TiNb2C2 (Immm)

TiNb2C2 was modelled from ZrNb2C2 (Immm) by replacing Zr by Ti.

How was it computed?
We optimised the atoms and lattice with plane-wave r2SCAN, keeping the symmetry. For comparison we relaxed it with the hybrid HSE06.

Computing times, on virtual CPUs of a shared AMD EPYC server
Method | k-points | One run
r2SCAN | 13×13×13 | 55 s on 1 CPU
r2SCAN+SOC | 13×13×13 | 66 s on 2 CPUs
HSE06 | 11×11×11 | 28 s on 8 CPUs
HISS+SOC | 11×11×11 | 2.3 min on 16 CPUs
One run is the wall time to compute the 5-atom cell from scratch, at fixed geometry with those k-points, plus any analysis of its bands, orbitals and charges, which differs between methods.

The formation energy's elemental references include diamond-cubic C. The plasma energy is the unscreened one, from the bands' slopes on the Fermi surface, which was sampled on a fine grid of its own, and not on the k-mesh. It is not the plasmon's energy, which is shifted by transitions between bands. Among metals that have been measured, Drude fits to optical data mostly come within 10% of such values for simple and noble metals. They are up to about 40% lower for transition metals and their compounds, and lower still for strongly correlated ones. The mean over directions is a root mean square. The resistivity is only the part that phonons cause in a perfect, ordered crystal, by the Boltzmann equation with harmonic phonons and no thermal expansion. In tests, half of 74 compounds measured 1.1 to 2 times r2SCAN's value, or 1.2 to 2.1 times PBEsol's, in part from their defects. A quarter measured more, carbides often several times as much, and a few about a third less than was computed. The mean over directions is the inverse of the mean conductivity, and is near a polycrystal's value. HSE06 tends to make a metal's bands too wide and its moments too large, so a GGA is often nearer to measurement.

Where are the atoms?
The crystal is orthorhombic (Immm). Its primitive cell in extended XYZ format, in Å:
5
Lattice="-3.1402 0 0 0 4.3949 0 1.5701 -2.1974 -4.6744" pbc="T T T"
C 0 2.197 -3.16
C -1.57 0 -1.514
Ti 0 0 0
Nb -1.57 2.197 -1.688
Nb 0 0 -2.986

What does the calculation predict?
Formation energy (eV/atom): r2SCAN gives −0.746, HSE06 gives −0.767
Volume per atom (Å³): r2SCAN gives 12.90, HSE06 gives 12.71
Resistivity from phonons at 300 K (mean over directions), in μΩ cm: r2SCAN gives 24.3
Drude plasma energy (mean over directions), in eV: r2SCAN gives 4.21

It has no band gap in r2SCAN, and the states at the Fermi level are mainly Nb d and Ti d. It has none in HSE06 or HISS+SOC either.

What is known of its stability?
At 0 K, r2SCAN finds no imaginary vibration in a supercell of 320 atoms.